HfRu2IrO8 (P2/m)

The starting structure is that of RuO2 (P4_2/mnm), with 1/4 of the Ru replaced by Ir and 1/4 of the Ru replaced by Hf in one ordered arrangement.

VASP relaxed the cell in PBEsol, with PBE PAW potentials (O, Ru_pv, Hf_pv, Ir), a 520 eV cutoff, Gaussian smearing of 0.1 eV. That geometry also served for LAK (VASP). A copy was also relaxed with the machine-learned potential SevenNet-l3i5.

Computing times, on virtual CPUs of a shared server
Method | k-points | One run
PBEsol (VASP) | 7×10×4 | 2.8 min on 4 CPUs
LAK (VASP) | 7×10×4 | 4.1 min on 8 CPUs
SevenNet-l3i5 | n/a | 1.1 s on 1 CPU
One run is the wall time to compute the 12-atom cell from scratch, at fixed geometry with those k-points, plus any analysis of its bands, orbitals and charges, which differs between methods.

The density of states is a broadened average over interpolated bands, and can be 20% or more from the value at the Fermi level itself.

Formation energy (eV/atom): PBEsol gives −1.647
Volume per atom (Å³): PBEsol gives 10.91, SevenNet-l3i5 gives 11.30
Bulk modulus (GPa): SevenNet-l3i5 gives 251
Density of states within 0.4 eV of E_F (states/eV per atom): PBEsol gives 0.55, LAK gives 0.47

It has no band gap in PBEsol, and the states at the Fermi level are mainly Ru d and O p.

At 0 K, SevenNet-l3i5 finds no imaginary vibration in a supercell of 48 atoms.

data_HfRu2IrO8
_symmetry_space_group_name_H-M 'P2/m'
_symmetry_Int_Tables_number 10
_cell_length_a 4.565
_cell_length_b 3.149
_cell_length_c 9.108
_cell_angle_alpha 90
_cell_angle_beta 90
_cell_angle_gamma 90
loop_
_atom_site_label
_atom_site_fract_x
_atom_site_fract_y
_atom_site_fract_z
O1 0.19 0.5 0.0941
O2 0.2029 0.5 0.6034
O3 0.315 0 0.3345
O4 0.6856 0 0.1474
Ru1 0.5 0.5 0.2384
Hf1 0 0 0.5
Ir1 0 0 0